Relaxed structures: Ba2MnWO6

In Ba2MnWO6, a fraction x of the Ba atoms was replaced by Sr. Every composition used one cell of 10 atoms with 2 of these sites, and the atoms and the lattice relaxed.

Ba2MnWO6 (Fm-3m), spin-polarized, not the ground state, relaxed in HSE06:
{"group": "Fm-3m", "cell": {"a": 8.203}, "sites": [["Ba", "8c", 0.25, 0.25, 0.25], ["Mn", "4a", 0, 0, 0], ["O", "24e", 0, 0, 0.2662], ["W", "4b", 0, 0, 0.5]]}

Ba2MnWO6 (Fm-3m), spin-polarized, not the ground state, relaxed in HSE12s:
{"group": "Fm-3m", "cell": {"a": 8.178}, "sites": [["Ba", "8c", 0.25, 0.25, 0.25], ["Mn", "4a", 0, 0, 0], ["O", "24e", 0, 0, 0.2667], ["W", "4b", 0, 0, 0.5]]}

BaSrMnWO6 (F-43m), spin-polarized, unstable to distortion according to a learned potential, relaxed in HSE06:
{"group": "F-43m", "cell": {"a": 8.125}, "sites": [["Ba", "4c", 0.25, 0.25, 0.25], ["Mn", "4a", 0, 0, 0], ["O", "24f", 0, 0, 0.2647], ["Sr", "4d", 0.25, 0.25, 0.75], ["W", "4b", 0, 0, 0.5]]}

BaSrMnWO6 (F-43m), spin-polarized, unstable to distortion according to a learned potential, relaxed in PBEsol:
{"group": "F-43m", "cell": {"a": 8.044}, "sites": [["Ba", "4c", 0.25, 0.25, 0.25], ["Mn", "4a", 0, 0, 0], ["O", "24f", 0, 0, 0.2606], ["Sr", "4d", 0.25, 0.25, 0.75], ["W", "4b", 0, 0, 0.5]]}

BaSrMnWO6 (F-43m), spin-polarized, unstable to distortion according to a learned potential, relaxed in r2SCAN:
{"group": "F-43m", "cell": {"a": 8.123}, "sites": [["Ba", "4c", 0.25, 0.25, 0.25], ["Mn", "4a", 0, 0, 0], ["O", "24f", 0, 0, 0.2634], ["Sr", "4d", 0.25, 0.25, 0.75], ["W", "4b", 0, 0, 0.5]]}

BaSrMnWO6 (F-43m), spin-polarized, unstable to distortion according to a learned potential, relaxed in HSE12s:
{"group": "F-43m", "cell": {"a": 8.099}, "sites": [["Ba", "4c", 0.25, 0.25, 0.25], ["Mn", "4a", 0, 0, 0], ["O", "24f", 0, 0, 0.2652], ["Sr", "4d", 0.25, 0.25, 0.75], ["W", "4b", 0, 0, 0.5]]}

Sr2MnWO6 (Fm-3m), spin-polarized, unstable to distortion according to a learned potential, relaxed in HSE06:
{"group": "Fm-3m", "cell": {"a": 8.043}, "sites": [["Mn", "4a", 0, 0, 0], ["O", "24e", 0, 0, 0.2632], ["Sr", "8c", 0.25, 0.25, 0.25], ["W", "4b", 0, 0, 0.5]]}

Sr2MnWO6 (Fm-3m), spin-polarized, unstable to distortion according to a learned potential, relaxed in PBEsol (doubtful):
{"group": "Fm-3m", "cell": {"a": 7.718}, "sites": [["Mn", "4a", 0, 0, 0], ["O", "24e", 0, 0, 0.2486], ["Sr", "8c", 0.25, 0.25, 0.25], ["W", "4b", 0, 0, 0.5]]}

Sr2MnWO6 (Fm-3m), spin-polarized, unstable to distortion according to a learned potential, relaxed in HSE12s:
{"group": "Fm-3m", "cell": {"a": 8.014}, "sites": [["Mn", "4a", 0, 0, 0], ["O", "24e", 0, 0, 0.2636], ["Sr", "8c", 0.25, 0.25, 0.25], ["W", "4b", 0, 0, 0.5]]}
